Relaxed structures: BaMnFeP2

Films of BaMnFeP2 with (100) faces were cut to different thicknesses. Each has the bulk's composition, and bare surfaces. The in-plane lattice was held at the bulk's, and all atoms relaxed.

BaMnFeP2 (I-4m2), spin-polarized, relaxed in r2SCAN:
{"group": "I-4m2", "cell": {"a": 3.896, "c": 12.871}, "sites": [["Ba", "2a", 0, 0, 0], ["Fe", "2c", 0, 0.5, 0.25], ["Mn", "2d", 0, 0.5, 0.75], ["P", "4e", 0, 0, 0.3505]]}

The (100) surface of BaMnFeP2 (I-4m2), 3.8 Å film, spin-polarized, relaxed in r2SCAN:
10
Lattice="3.9689 0 0 0 12.7985 0 0 0 14.8952" pbc="T T F"
P 1.984 2.108 5.211
Mn 0 3.271 5.511
Ba 0 0.182 6.939
Fe 1.984 3.263 7.146
P 1.984 10.374 7.102
Fe 0 9.662 7.749
P 0 3.975 7.793
Ba 1.984 6.581 7.957
Mn 1.984 9.671 9.385
P 0 8.507 9.684

The (100) surface of BaMnFeP2 (I-4m2), 3.8 Å film, spin-polarized, relaxed in PBEsol:
10
Lattice="3.7907 0 0 0 12.1406 0 0 0 14.8952" pbc="T T F"
P 1.895 2.002 5.149
Mn 0 3.159 5.53
Ba 0 0.231 7.084
Fe 1.895 3.072 7.063
P 1.895 9.747 7.089
P 0 3.677 7.806
Ba 1.895 6.301 7.811
Fe 0 9.142 7.832
Mn 1.895 9.23 9.365
P 0 8.072 9.747

The (100) surface of BaMnFeP2 (I-4m2), 5.7 Å film, spin-polarized, relaxed in r2SCAN:
15
Lattice="3.9689 0 0 0 12.7985 0 0 0 16.7905" pbc="T T F"
P 1.984 10.465 6.348
Ba 1.984 6.568 6.375
P 1.984 2.089 6.609
Mn 0 3.124 6.846
Fe 0 9.646 6.819
Fe 1.984 3.548 8.395
P 0 4.896 8.395
P 0 8.099 8.395
Mn 1.984 9.392 8.395
Ba 0 12.67 8.395
Mn 0 3.124 9.945
Fe 0 9.646 9.971
P 1.984 2.089 10.182
Ba 1.984 6.568 10.416
P 1.984 10.465 10.443

The (100) surface of BaMnFeP2 (I-4m2), 5.7 Å film, spin-polarized, relaxed in PBEsol:
15
Lattice="3.7907 0 0 0 12.1406 0 0 0 16.7905" pbc="T T F"
Ba 1.895 6.314 6.068
P 1.895 9.673 6.334
Mn 0 3.241 6.947
Fe 0 8.889 6.864
P 1.895 2.03 7.092
Fe 1.895 3.872 8.395
P 0 5.059 8.395
P 0 7.369 8.395
Mn 1.895 8.64 8.395
Ba 0 11.891 8.395
P 1.895 2.03 9.698
Mn 0 3.241 9.844
Fe 0 8.889 9.927
P 1.895 9.673 10.456
Ba 1.895 6.314 10.723

The (100) surface of BaMnFeP2 (I-4m2), 7.6 Å film, spin-polarized, relaxed in r2SCAN:
20
Lattice="3.9689 0 0 0 12.7985 0 0 0 18.6857" pbc="T T F"
P 1.984 2.173 6.322
P 1.984 10.146 6.582
Mn 0 3.153 6.659
Ba 1.984 6.741 6.705
Fe 0 9.527 7.242
Ba 0 12.673 7.79
Fe 1.984 3.479 8.229
P 0 4.821 8.213
P 0 8.191 8.946
Mn 1.984 9.487 8.86
P 1.984 1.792 9.74
Mn 0 3.088 9.825
Fe 0 9.878 10.456
P 1.984 11.22 10.473
Ba 1.984 6.274 10.896
Fe 1.984 3.128 11.444
Ba 0 0.342 11.981
Mn 1.984 9.552 12.026
P 0 3.747 12.103
P 0 8.572 12.364

The (100) surface of BaMnFeP2 (I-4m2), 7.6 Å film, spin-polarized, relaxed in PBEsol:
20
Lattice="3.7907 0 0 0 12.1406 0 0 0 18.6857" pbc="T T F"
P 1.895 2.259 6.322
P 1.895 9.674 6.394
Ba 1.895 6.209 6.56
Mn 0 3.293 6.684
Fe 0 8.818 6.95
Ba 0 12.1 7.73
Fe 1.895 3.271 8.342
P 0 4.448 8.596
Mn 1.895 8.941 8.551
P 0 7.762 8.849
P 1.895 1.692 9.837
Mn 0 2.87 10.135
P 1.895 10.518 10.09
Fe 0 9.341 10.344
Ba 1.895 6.029 10.956
Fe 1.895 2.747 11.735
Mn 1.895 9.363 12.002
Ba 0 0.139 12.126
P 0 3.603 12.292
P 0 8.33 12.364
